Computed properties of LaAgMoWO8 (I-4)

LaAgMoWO8 was derived from LaAgMo2O8 (I-4) by replacing 50% of the Mo by W in an ordered pattern.

VASP relaxed the cell in r2SCAN, with PBE PAW potentials (O, Mo_sv, Ag, La, W_sv), a 520 eV cutoff, Gaussian smearing of 0.02 eV. A copy was also relaxed with the hybrid HSE06 (VASP), PBEsol (Quantum ESPRESSO) and the machine-learned potential PET-OMat-S.

Computing times, on virtual CPUs of a shared Intel Xeon server
Method | k-points | One run
r2SCAN (VASP) | 6×6×6 | not given
PBEsol (Quantum ESPRESSO) | 6×6×6 | 4 min on 8 CPUs
r2SCAN+rVV10 (VASP) | 6×6×6 | not given
LMBJ (VASP) | 6×6×6 | not given
HSE06 (VASP) | 3×3×3 | not given
HSE12s (VASP) | 3×3×3 | not given
PET-OMat-S | n/a | under 1 s on 1 CPU
One run is the wall time to compute the 12-atom cell from scratch, at fixed geometry with those k-points, plus any analysis of its bands, orbitals and charges, which differs between methods. Semilocal runs correct the energies, forces and stresses of HSE06 (VASP) for a coarse k-mesh, and a single run's time leaves them out.

Spin-orbit coupling is left out of the properties listed below, though the crystal holds W. The HSE06 k-mesh is coarse, which can put its gap about 0.05 eV off.

Band gap (eV): r2SCAN gives 2.90, HSE06 gives 4.42, PBEsol gives 2.55
Formation energy (eV/atom): r2SCAN gives −2.436, HSE06 gives −2.267, PBEsol gives −2.236
Volume per atom (Å³): r2SCAN gives 13.99, HSE06 gives 14.22, PBEsol gives 13.65, PET-OMat-S gives 14.55
Bulk modulus (GPa): PET-OMat-S gives 69
Harmonic-mean electron mass (m_e): r2SCAN gives 2.051

In r2SCAN the gap is indirect; the valence edge is mainly Ag d and O p; the conduction edge is mainly Mo d.

At 0 K, PET-OMat-S finds no imaginary vibration at the zone centre.

The crystal is tetragonal, I-4 (No. 82), with a = 5.387 Å, c = 11.568 Å. Its sites are O 8g (0.357, 0.264, 0.0878), 8g (0.235, 0.349, 0.3327); W 2b (0, 0, 1/2); Mo 2c (0, 1/2, 1/4); Ag 2a (0, 0, 0); La 2d (1/2, 0, 1/4). La has 8 O at 2.48 to 2.55 Å; Ag has 8 O at 2.54 to 2.60 Å; Mo has 4 O at 1.78 Å.